Relaxed structures: Y3PtIn3Sn2

The outermost plane of Sn on both faces of a (10-10) film of Y3PtIn3Sn2 was replaced by Si, Ge or Pb. The film has 18 atoms in its cell. They relaxed, at the in-plane lattice that an earlier step gave it.

A (10-10) film of Y3PtIn3Sn2, about 13 Å thick (on the ordered crystal's own axes), relaxed in PBEsol:
18
Lattice="7.5131 0 0 0 4.3469 0 0 0 24.6325" pbc="T T F"
Y 2.29 0 6.701
Sn 0.074 2.173 6.783
In 4.612 2.173 7.362
Y 6.722 0 8.996
Pt 3.757 0 9.142
In 1.918 2.173 9.074
In 4.661 2.173 10.57
Sn 0.002 2.173 11.24
Y 2.259 0 11.665
Y 6.016 0 12.967
Sn 3.758 2.173 13.392
In 0.905 2.173 14.063
Pt 0 0 15.49
Y 2.966 0 15.636
In 5.675 2.173 15.558
In 0.856 2.173 17.271
Sn 3.83 2.173 17.85
Y 6.047 0 17.932

A (10-10) film of Y3PtIn3Sn2, about 13 Å thick (on the ordered crystal's own axes), with Si for the outermost Sn, relaxed in PBEsol:
18
Lattice="7.5131 0 0 0 4.3469 0 0 0 24.2313" pbc="T T F"
Y 2.096 0 6.572
Si 0.133 2.173 6.914
In 4.631 2.173 7.152
Y 6.741 0 8.769
Pt 3.758 0 8.914
In 1.933 2.173 8.926
In 4.695 2.173 10.352
Sn 0.019 2.173 11.073
Y 2.291 0 11.453
Y 6.047 0 12.779
Sn 3.776 2.173 13.159
In 0.939 2.173 13.88
Pt 0.001 0 15.317
In 5.689 2.173 15.305
Y 2.984 0 15.462
In 0.874 2.173 17.079
Si 3.889 2.173 17.317
Y 5.853 0 17.66

A (10-10) film of Y3PtIn3Sn2, about 13 Å thick (on the ordered crystal's own axes), with Ge for the outermost Sn, relaxed in PBEsol:
18
Lattice="7.5131 0 0 0 4.3469 0 0 0 24.2313" pbc="T T F"
Y 2.127 0 6.564
Ge 0.127 2.173 6.85
In 4.612 2.173 7.145
Y 6.735 0 8.763
Pt 3.762 0 8.921
In 1.938 2.173 8.927
In 4.692 2.173 10.356
Sn 0.018 2.173 11.065
Y 2.286 0 11.46
Y 6.043 0 12.772
Sn 3.775 2.173 13.167
In 0.935 2.173 13.875
Pt 0.005 0 15.311
In 5.694 2.173 15.304
Y 2.979 0 15.468
In 0.855 2.173 17.086
Ge 3.883 2.173 17.382
Y 5.883 0 17.667

A (10-10) film of Y3PtIn3Sn2, about 13 Å thick (on the ordered crystal's own axes), with Pb for the outermost Sn, relaxed in PBEsol:
18
Lattice="7.5131 0 0 0 4.3469 0 0 0 24.2313" pbc="T T F"
Pb 0.065 2.173 6.428
Y 2.377 0 6.496
In 4.618 2.173 7.176
Y 6.711 0 8.81
In 1.909 2.173 8.848
Pt 3.755 0 8.958
In 4.64 2.173 10.381
Sn 7.5 2.173 11.022
Y 2.235 0 11.474
Y 5.991 0 12.757
Sn 3.744 2.173 13.209
In 0.884 2.173 13.85
Pt 7.511 0 15.274
Y 2.954 0 15.422
In 5.666 2.173 15.384
In 0.861 2.173 17.056
Y 6.133 0 17.736
Pb 3.821 2.173 17.804
